Relaxed structures: Ru2In3Pb

The Pb and In atoms of Ru2In3Pb were arranged in different patterns on the sites that they share. All patterns used one cell of 12 atoms with 8 of these sites, and the atoms and the lattice relaxed.

Ru2In3Pb (Pmmm), relaxed in r2SCAN:
{"group": "Pmmm", "cell": {"a": 4.581, "b": 4.592, "c": 6.172}, "sites": [["In", "1b", 0.5, 0, 0], ["In", "1e", 0, 0.5, 0], ["In", "1g", 0, 0.5, 0.5], ["Pb", "1d", 0.5, 0, 0.5], ["Ru", "2q", 0, 0, 0.2485]]}

Ru2In3Pb (Pmmm), relaxed in PBEsol:
{"group": "Pmmm", "cell": {"a": 4.563, "b": 4.568, "c": 6.135}, "sites": [["In", "1b", 0.5, 0, 0], ["In", "1e", 0, 0.5, 0], ["In", "1g", 0, 0.5, 0.5], ["Pb", "1d", 0.5, 0, 0.5], ["Ru", "2q", 0, 0, 0.2479]]}

Ru2In3Pb (Pmmm), relaxed in r2SCAN+SOC:
{"group": "Pmmm", "cell": {"a": 4.575, "b": 4.589, "c": 6.168}, "sites": [["In", "1b", 0.5, 0, 0], ["In", "1e", 0, 0.5, 0], ["In", "1g", 0, 0.5, 0.5], ["Pb", "1d", 0.5, 0, 0.5], ["Ru", "2q", 0, 0, 0.249]]}

Ru2In3Pb (Pmna), relaxed in PBEsol:
{"group": "Pmna", "cell": {"a": 6.142, "b": 6.456, "c": 6.454}, "sites": [["In", "2a", 0, 0, 0], ["In", "2b", 0, 0, 0.5], ["In", "2c", 0, 0.5, 0.5], ["Pb", "2d", 0, 0.5, 0], ["Ru", "4g", 0.25, 0.2501, 0.25]]}

Ru2In3Pb (Pmna), relaxed in r2SCAN+SOC:
{"group": "Pmna", "cell": {"a": 6.177, "b": 6.48, "c": 6.476}, "sites": [["In", "2a", 0, 0, 0], ["In", "2b", 0, 0, 0.5], ["In", "2c", 0, 0.5, 0.5], ["Pb", "2d", 0, 0.5, 0], ["Ru", "4g", 0.25, 0.2509, 0.25]]}

Ru2In3Pb (Pmma), unstable to distortion according to a learned potential, relaxed in PBEsol:
{"group": "Pmma", "cell": {"a": 6.465, "b": 6.139, "c": 6.457}, "sites": [["In", "2a", 0, 0, 0], ["In", "2c", 0, 0, 0.5], ["In", "2d", 0, 0.5, 0.5], ["Pb", "2b", 0, 0.5, 0], ["Ru", "4k", 0.25, 0.2469, 0.2507]]}

Ru2In3Pb (Pmma), unstable to distortion according to a learned potential, relaxed in r2SCAN+SOC:
{"group": "Pmma", "cell": {"a": 6.489, "b": 6.174, "c": 6.48}, "sites": [["In", "2a", 0, 0, 0], ["In", "2c", 0, 0, 0.5], ["In", "2d", 0, 0.5, 0.5], ["Pb", "2b", 0, 0.5, 0], ["Ru", "4k", 0.25, 0.248, 0.2498]]}
